Relaxed structures: Ga5Al3Se7S

Shear strain was applied to Ga5Al3Se7S between [11-20] and [0001]. The strain is the decrease of the right angle between them, in hundredths of a radian. Indices refer to the conventional cell of the ordered crystal (P3m1). Only the atoms relaxed in the strained cells.

Ga5Al3Se7S (P3m1), relaxed in rev-vdW-DF2 (VASP):
{"group": "P3m1", "cell": {"a": 3.757, "c": 32.151}, "sites": [["Al", "1a", 0, 0, 0.9617], ["Al", "1b", "1/3", "2/3", 0.291], ["Al", "1c", "2/3", "1/3", 0.7089], ["Ga", "1a", 0, 0, 0.0394], ["Ga", "1a", 0, 0, 0.466], ["Ga", "1a", 0, 0, 0.5423], ["Ga", "1b", "1/3", "2/3", 0.2133], ["Ga", "1c", "2/3", "1/3", 0.7866], ["S", "1b", "1/3", "2/3", 0.5742], ["Se", "1a", 0, 0, 0.176], ["Se", "1a", 0, 0, 0.3273], ["Se", "1a", 0, 0, 0.6728], ["Se", "1a", 0, 0, 0.8241], ["Se", "1b", "1/3", "2/3", 0.4289], ["Se", "1c", "2/3", "1/3", 0.0769], ["Se", "1c", "2/3", "1/3", 0.9256]]}

Ga5Al3Se7S (P3m1), +1.5% shear strain between [11-20] and [0001], relaxed in r2SCAN+D3(BJ) (VASP) (doubtful):
16
Lattice="1.8634 0.0141 3.2274 1.8634 0.0141 -3.2274 0.2393 32.1758 0" pbc="T T T"
Ga 1.919 6.885 -1.08
Al 1.911 9.366 -1.079
Se 1.998 13.859 -1.072
S 1.97 18.461 -1.071
Ga 3.732 1.284 -0.004
Se 0.064 5.697 -0.004
Se 3.767 10.523 -0.003
Ga 0.127 15.012 0.004
Ga 3.84 17.472 0.006
Se 0.192 21.681 0.001
Se 3.893 26.505 0.002
Al 0.251 30.951 -0.001
Se 1.86 2.449 1.072
Al 2.048 22.83 1.077
Ga 2.038 25.311 1.078
Se 2.122 29.828 1.075

Ga5Al3Se7S (P3m1), +1.5% shear strain between [11-20] and [0001], relaxed in rev-vdW-DF2 (VASP):
16
Lattice="1.8783 0.0141 3.2534 1.8783 0.0141 -3.2534 0.2412 32.1536 0" pbc="T T T"
Ga 1.94 6.873 -1.086
Al 1.933 9.37 -1.084
Se 2.014 13.805 -1.086
S 1.988 18.476 -1.086
Ga 3.754 1.294 0.002
Se 0.07 5.66 -0.002
Se 3.803 10.553 0
Ga 0.127 14.983 -0.002
Ga 3.874 17.466 -0.002
Se 0.192 21.634 0
Se 3.926 26.525 0.001
Al 0.245 30.923 0.002
Se 1.868 2.486 1.087
Al 2.063 22.808 1.085
Ga 2.057 25.305 1.085
Se 2.132 29.775 1.087

Ga5Al3Se7S (P3m1), +3% shear strain between [11-20] and [0001], relaxed in r2SCAN+D3(BJ) (VASP) (doubtful):
16
Lattice="1.8634 0.0282 3.2274 1.8634 0.0282 -3.2274 0.4785 32.1758 0" pbc="T T T"
Ga 1.996 6.901 -1.093
Al 1.973 9.382 -1.086
Se 2.129 13.873 -1.072
S 2.081 18.473 -1.072
Ga 3.722 1.31 -0.002
Se 0.147 5.7 -0.017
Se 3.82 10.552 -0.009
Ga 0.249 15.011 0.005
Ga 3.958 17.499 0.005
Se 0.38 21.682 0.008
Se 4.054 26.533 0.008
Al 0.492 30.95 0.003
Se 1.842 2.461 1.074
Al 2.229 22.845 1.083
Ga 2.207 25.326 1.085
Se 2.371 29.842 1.079

Ga5Al3Se7S (P3m1), +3% shear strain between [11-20] and [0001], relaxed in rev-vdW-DF2 (VASP):
16
Lattice="1.8783 0.0282 3.2534 1.8783 0.0282 -3.2534 0.4824 32.1536 0" pbc="T T T"
Ga 2.002 6.887 -1.089
Al 1.986 9.383 -1.085
Se 2.15 13.82 -1.096
S 2.1 18.489 -1.095
Ga 3.753 1.322 0.011
Se 0.139 5.66 -0.005
Se 3.848 10.58 0
Ga 0.255 14.984 -0.011
Ga 3.993 17.494 -0.01
Se 0.384 21.635 0.003
Se 4.093 26.553 0
Al 0.493 30.923 0.012
Se 1.858 2.499 1.096
Al 2.247 22.823 1.087
Ga 2.232 25.32 1.085
Se 2.387 29.79 1.097

Ga5Al3Se7S (P3m1), +4.5% shear strain between [11-20] and [0001], relaxed in r2SCAN+D3(BJ) (VASP) (doubtful):
16
Lattice="1.8634 0.0423 3.2274 1.8634 0.0423 -3.2274 0.7178 32.1758 0" pbc="T T T"
Ga 1.862 1.299 -3.131
Se 2.237 13.868 -1.175
S 2.156 18.467 -1.174
Ga 2.055 6.917 -1.09
Al 2.024 9.395 -1.088
Ga 4.04 17.507 -0.097
Se 0.216 5.702 -0.013
Se 3.863 10.579 -0.013
Se 0.597 21.698 0.015
Se 4.241 26.577 0.015
Al 0.75 30.954 0.096
Al 2.438 22.876 1.09
Ga 2.403 25.356 1.092
Se 1.836 2.477 1.172
Se 2.637 29.861 1.172
Ga 2.212 15.033 3.128

Ga5Al3Se7S (P3m1), +4.5% shear strain between [11-20] and [0001], relaxed in rev-vdW-DF2 (VASP):
16
Lattice="1.8783 0.0423 3.2534 1.8783 0.0423 -3.2534 0.7235 32.1536 0" pbc="T T T"
Ga 1.874 1.309 -3.147
Al 2.624 30.968 -3.146
Se 2.249 13.826 -1.193
S 2.173 18.491 -1.195
Ga 2.076 6.902 -1.098
Al 2.042 9.396 -1.098
Ga 4.073 17.511 -0.11
Se 0.221 5.662 -0.013
Se 3.896 10.606 -0.014
Se 0.607 21.644 0.017
Se 4.283 26.589 0.015
Al 2.463 22.847 1.101
Ga 2.43 25.342 1.099
Se 1.849 2.513 1.191
Se 2.648 29.807 1.192
Ga 2.224 15.017 3.145
